KAgZn2F6 (P4/mmm)

The starting structure is a calculated one, made by putting other elements into a structure from the Materials Project or the Crystallography Open Database and relaxing it with the learned potential PET-OMat.

Structure relaxed by HSE06 in the program VASP. Also run on that structure: rSCAN (GPAW). Relaxed separately: r2SCAN (VASP) and the machine-learned potential PET-MAD-S 1.6.

Computing times, on virtual CPUs of a shared AMD EPYC server
Method | k-points | One run
HSE06 (VASP) | 4×4×2 | not given
r2SCAN (VASP) | 7×7×4 | not given
rSCAN (GPAW) | 7×7×4 | 7.9 min on 2 CPUs
PBE0 (VASP) | 4×4×2 | not given
HSE06+BSE (VASP) | 6×6×3 | not given
PET-MAD-S 1.6 | n/a | under 1 s on 1 CPU
One run is the wall time to compute the 10-atom cell from scratch, at fixed geometry with those k-points, plus any analysis of its bands, orbitals and charges, which differs between methods. Semilocal runs correct the energies, forces and stresses of HSE06 (VASP) for a coarse k-mesh, and a single run's time leaves them out. The time of a method with +BSE in its name includes its semilocal bands and screening, but not the run whose gap it borrows.

A machine-learned potential finds that this structure, once disturbed, distorts and gains at least 10 meV per atom. The HSE06 k-mesh is coarse, which can put its gap about 0.05 eV off.

data_KAgZn2F6
_symmetry_space_group_name_H-M 'P4/mmm'
_symmetry_Int_Tables_number 123
_cell_length_a 4.064
_cell_length_b 4.064
_cell_length_c 8.124
_cell_angle_alpha 90
_cell_angle_beta 90
_cell_angle_gamma 90
loop_
_atom_site_label
_atom_site_fract_x
_atom_site_fract_y
_atom_site_fract_z
F1 0.5 0.5 0
F2 0.5 0.5 0.5
F3 0 0.5 0.2538
K1 0 0 0
Zn1 0.5 0.5 0.2524
Ag1 0 0 0.5

Zn has 6 F at 2.01 to 2.05 Å.

Property | HSE06 | r2SCAN | PET-MAD-S 1.6 | rSCAN
Band gap (eV) | 4.72 | 3.00 | n/a | 3.00
Formation energy (eV/atom) | −2.310 | −2.422 | −2.439 | n/a
Volume per atom (Å³) | 13.42 | 12.99 | 12.92 | n/a
Bulk modulus (GPa) | n/a | n/a | 89 | n/a
Harmonic-mean electron mass (m_e) | 0.540 | 0.545 | n/a | n/a

In HSE06 the gap is indirect; the valence edge is mainly F p and Zn d; the conduction edge is mainly Ag s and Zn s. Excitons were added by the Bethe-Salpeter equation (HSE06+BSE, in VASP), on r2SCAN bands moved rigidly to the gap of HSE06. In tests, such excitons' binding energies lay 10 to 90% above those of published calculations. The ions are held still. In a polar crystal their screening weakens the real binding, at times severalfold if it is well under 1 eV. In HSE06+BSE, the lowest direct exciton's binding energy is 2.46 eV. The binding energy counts from the smallest direct gap, and that exciton is dark or weak.

At 0 K, PET-MAD-S 1.6 finds it unstable, with imaginary vibration in a supercell of 40 atoms (down to 93i cm⁻¹).